Trigonal SnSiAs2 from first principles

This crystal was built from PbSiAs2 (P3m1; itself made from InN by substitution) by replacing Pb by Sn.

We optimised the atoms and lattice with plane-wave LDA in GPAW, keeping the symmetry. For comparison we relaxed it with LAK (VASP).

Computing times, on virtual CPUs of a shared server
Method | k-points | One run
LDA (GPAW) | 9×9×5 | 85 s on 2 CPUs
LAK (VASP) | 9×9×5 | not given
One run is the wall time to compute the 4-atom cell from scratch, at fixed geometry with those k-points, plus any analysis of its bands, orbitals and charges, which differs between methods.

A machine-learned potential finds that this structure, once disturbed, distorts and gains at least 67 meV per atom. The density of states is a broadened average over interpolated bands, and can be 20% or more from the value at the Fermi level itself. The Fermi velocity is from interpolated bands, which at times puts it 10 to 20% too low.

The crystal is trigonal (P3m1). Its primitive cell in fractional coordinates:
a, b, c = 4.436, 4.436, 5.818 Å; α, β, γ = 90°, 90°, 120°
Si 0 0 0.4615
As 0 0 0.876
As 0.6667 0.3333 0.4368
Sn 0.6667 0.3333 0.9857

In LDA it is unstable against its elements.

Method | Formation energy (eV/atom) | Volume per atom (Å³) | Density of states at E_F (states/eV per atom) | Mean Fermi velocity (10⁵ m/s)
LDA | 0.171 | 24.78 | 0.41 | 5.7
LAK | n/a | 27.51 | 0.45 | 6.1

It has no band gap in LDA. The machine-learned potential PET-MAD-S 1.6 has no result, as it relaxes the parent to another structure.